Relaxed structures: LiLa2FeO6

In LiLa2FeO6, one Fe atom in 4 was replaced by Cr, Pd or W. All runs used one cell of 40 atoms, in which the atoms and the lattice relaxed.

LiLa2FeO6 (R-3), spin-polarized, not the ground state, relaxed in PBE0-1/3:
{"group": "R-3", "cell": {"a": 5.429, "c": 13.032}, "sites": [["Fe", "3b", 0, 0, 0.5], ["La", "6c", 0, 0, 0.2499], ["Li", "3a", 0, 0, 0], ["O", "18f", 0.0201, 0.5595, 0.2467]]}

Cr substituting for Fe in LiLa2FeO6 (R-3), 1 in 4, spin-polarized, not the ground state, relaxed in r2SCAN:
{"group": "R-3", "cell": {"a": 10.913, "c": 13.097}, "sites": [["Cr", "3b", 0, 0, 0.5], ["Fe", "9d", 0, 0.5, 0.5], ["La", "6c", 0, 0, 0.2494], ["La", "18f", 0.0013, 0.4993, 0.7504], ["Li", "3a", 0, 0, 0], ["Li", "9e", 0, 0.5, 0], ["O", "18f", 0.0074, 0.7275, 0.7556], ["O", "18f", 0.0122, 0.2303, 0.7506], ["O", "18f", 0.0525, 0.159, 0.42], ["O", "18f", 0.0656, 0.89, 0.9136]]}

Cr substituting for Fe in LiLa2FeO6 (R-3), 1 in 4, spin-polarized, not the ground state, relaxed in PBEsol (doubtful):
{"group": "R-3", "cell": {"a": 10.826, "c": 12.973}, "sites": [["Cr", "3b", 0, 0, 0.5], ["Fe", "9d", 0, 0.5, 0.5], ["La", "6c", 0, 0, 0.2491], ["La", "18f", 0.0048, 0.5018, 0.7502], ["Li", "3a", 0, 0, 0], ["Li", "9e", 0, 0.5, 0], ["O", "18f", 0.0048, 0.7263, 0.7565], ["O", "18f", 0.0118, 0.2302, 0.7491], ["O", "18f", 0.0492, 0.1569, 0.4192], ["O", "18f", 0.0675, 0.8928, 0.9145]]}

Cr substituting for Fe in LiLa2FeO6 (R-3), 1 in 4, spin-polarized, not the ground state, relaxed in r2SCAN+rVV10:
{"group": "R-3", "cell": {"a": 10.858, "c": 13.054}, "sites": [["Cr", "3b", 0, 0, 0.5], ["Fe", "9d", 0, 0.5, 0.5], ["La", "6c", 0, 0, 0.2493], ["La", "18f", 0.0013, 0.4994, 0.7504], ["Li", "3a", 0, 0, 0], ["Li", "9e", 0, 0.5, 0], ["O", "18f", 0.0068, 0.7289, 0.7553], ["O", "18f", 0.0114, 0.2316, 0.7505], ["O", "18f", 0.0546, 0.1598, 0.4199], ["O", "18f", 0.0668, 0.8919, 0.9137]]}

Cr substituting for Fe in LiLa2FeO6 (R-3), 1 in 4, spin-polarized, not the ground state, relaxed in PBE0-1/3:
{"group": "R-3", "cell": {"a": 10.87, "c": 13.034}, "sites": [["Cr", "3b", 0, 0, 0.5], ["Fe", "9d", 0, 0.5, 0.5], ["La", "6c", 0, 0, 0.2491], ["La", "18f", 0.0004, 0.4989, 0.7502], ["Li", "3a", 0, 0, 0], ["Li", "9e", 0, 0.5, 0], ["O", "18f", 0.0089, 0.7279, 0.7551], ["O", "18f", 0.0123, 0.23, 0.7516], ["O", "18f", 0.0524, 0.1576, 0.4205], ["O", "18f", 0.0645, 0.888, 0.9132]]}

Cr substituting for Fe in LiLa2FeO6 (R-3), 1 in 4, spin-polarized, not the ground state, relaxed in HSE06:
{"group": "R-3", "cell": {"a": 10.908, "c": 13.056}, "sites": [["Cr", "3b", 0, 0, 0.5], ["Fe", "9d", 0, 0.5, 0.5], ["La", "6c", 0, 0, 0.2491], ["La", "18f", 0.0005, 0.4988, 0.7501], ["Li", "3a", 0, 0, 0], ["Li", "9e", 0, 0.5, 0], ["O", "18f", 0.0088, 0.7265, 0.7552], ["O", "18f", 0.0126, 0.2289, 0.7513], ["O", "18f", 0.0511, 0.1577, 0.4203], ["O", "18f", 0.0635, 0.8868, 0.9134]]}

Pd substituting for Fe in LiLa2FeO6 (R-3), 1 in 4, spin-polarized, not the ground state, relaxed in r2SCAN:
{"group": "R-3", "cell": {"a": 10.976, "c": 13.128}, "sites": [["Fe", "9d", 0, 0.5, 0.5], ["La", "6c", 0, 0, 0.2535], ["La", "18f", 0.0072, 0.5041, 0.7514], ["Li", "3a", 0, 0, 0], ["Li", "9e", 0, 0.5, 0], ["O", "18f", 0.0044, 0.7258, 0.7603], ["O", "18f", 0.0159, 0.2314, 0.7479], ["O", "18f", 0.0454, 0.1637, 0.4148], ["O", "18f", 0.071, 0.8948, 0.9142], ["Pd", "3b", 0, 0, 0.5]]}

Pd substituting for Fe in LiLa2FeO6 (R-3), 1 in 4, spin-polarized, not the ground state, relaxed in PBEsol:
{"group": "R-3", "cell": {"a": 10.906, "c": 13.001}, "sites": [["Fe", "9d", 0, 0.5, 0.5], ["La", "6c", 0, 0, 0.2539], ["La", "18f", 0.0084, 0.5052, 0.7517], ["Li", "3a", 0, 0, 0], ["Li", "9e", 0, 0.5, 0], ["O", "18f", 0.003, 0.7247, 0.7606], ["O", "18f", 0.0159, 0.2309, 0.7468], ["O", "18f", 0.0436, 0.164, 0.4145], ["O", "18f", 0.0713, 0.8959, 0.9146], ["Pd", "3b", 0, 0, 0.5]]}

Pd substituting for Fe in LiLa2FeO6 (R-3), 1 in 4, spin-polarized, not the ground state, relaxed in r2SCAN+rVV10:
{"group": "R-3", "cell": {"a": 10.925, "c": 13.08}, "sites": [["Fe", "9d", 0, 0.5, 0.5], ["La", "6c", 0, 0, 0.2529], ["La", "18f", 0.0067, 0.5038, 0.7513], ["Li", "3a", 0, 0, 0], ["Li", "9e", 0, 0.5, 0], ["O", "18f", 0.0042, 0.727, 0.7597], ["O", "18f", 0.0152, 0.2326, 0.7477], ["O", "18f", 0.0476, 0.1646, 0.4147], ["O", "18f", 0.0716, 0.8964, 0.9139], ["Pd", "3b", 0, 0, 0.5]]}

Pd substituting for Fe in LiLa2FeO6 (R-3), 1 in 4, spin-polarized, not the ground state, relaxed in PBE0-1/3:
{"group": "R-3", "cell": {"a": 10.931, "c": 13.09}, "sites": [["Fe", "9d", 0, 0.5, 0.5], ["La", "6c", 0, 0, 0.2539], ["La", "18f", 0.0082, 0.5051, 0.751], ["Li", "3a", 0, 0, 0], ["Li", "9e", 0, 0.5, 0], ["O", "18f", 0.0049, 0.7259, 0.7608], ["O", "18f", 0.0164, 0.2313, 0.7485], ["O", "18f", 0.0433, 0.1602, 0.4152], ["O", "18f", 0.0712, 0.8941, 0.9144], ["Pd", "3b", 0, 0, 0.5]]}

Pd substituting for Fe in LiLa2FeO6 (R-3), 1 in 4, spin-polarized, not the ground state, relaxed in HSE06:
{"group": "R-3", "cell": {"a": 10.967, "c": 13.114}, "sites": [["Fe", "9d", 0, 0.5, 0.5], ["La", "6c", 0, 0, 0.2546], ["La", "18f", 0.0086, 0.5055, 0.7512], ["Li", "3a", 0, 0, 0], ["Li", "9e", 0, 0.5, 0], ["O", "18f", 0.0045, 0.7247, 0.7613], ["O", "18f", 0.0168, 0.2303, 0.7481], ["O", "18f", 0.0418, 0.1604, 0.4148], ["O", "18f", 0.0709, 0.8935, 0.9146], ["Pd", "3b", 0, 0, 0.5]]}

W substituting for Fe in LiLa2FeO6 (R-3), 1 in 4, spin-polarized, not the ground state, relaxed in r2SCAN:
{"group": "R-3", "cell": {"a": 10.966, "c": 13.243}, "sites": [["Fe", "9d", 0, 0.5, 0.5], ["La", "6c", 0, 0, 0.2459], ["La", "18f", 0.0144, 0.5091, 0.7495], ["Li", "3a", 0, 0, 0], ["Li", "9e", 0, 0.5, 0], ["O", "18f", 0.0004, 0.2769, 0.2352], ["O", "18f", 0.0199, 0.2321, 0.7446], ["O", "18f", 0.0416, 0.1589, 0.4174], ["O", "18f", 0.076, 0.9019, 0.9146], ["W", "3b", 0, 0, 0.5]]}

W substituting for Fe in LiLa2FeO6 (R-3), 1 in 4, spin-polarized, not the ground state, relaxed in PBEsol:
{"group": "R-3", "cell": {"a": 10.896, "c": 13.126}, "sites": [["Fe", "9d", 0, 0.5, 0.5], ["La", "6c", 0, 0, 0.2461], ["La", "18f", 0.0152, 0.5096, 0.7495], ["Li", "3a", 0, 0, 0], ["Li", "9e", 0, 0.5, 0], ["O", "18f", 0.002, 0.2784, 0.2341], ["O", "18f", 0.0201, 0.2316, 0.7432], ["O", "18f", 0.0402, 0.1595, 0.4166], ["O", "18f", 0.0769, 0.9034, 0.9149], ["W", "3b", 0, 0, 0.5]]}

W substituting for Fe in LiLa2FeO6 (R-3), 1 in 4, spin-polarized, not the ground state, relaxed in r2SCAN+rVV10:
{"group": "R-3", "cell": {"a": 10.917, "c": 13.187}, "sites": [["Fe", "9d", 0, 0.5, 0.5], ["La", "6c", 0, 0, 0.2458], ["La", "18f", 0.0141, 0.5087, 0.7495], ["Li", "3a", 0, 0, 0], ["Li", "9e", 0, 0.5, 0], ["O", "18f", 0.0003, 0.2756, 0.2362], ["O", "18f", 0.0186, 0.233, 0.7448], ["O", "18f", 0.0436, 0.1599, 0.4172], ["O", "18f", 0.0763, 0.9027, 0.9146], ["W", "3b", 0, 0, 0.5]]}
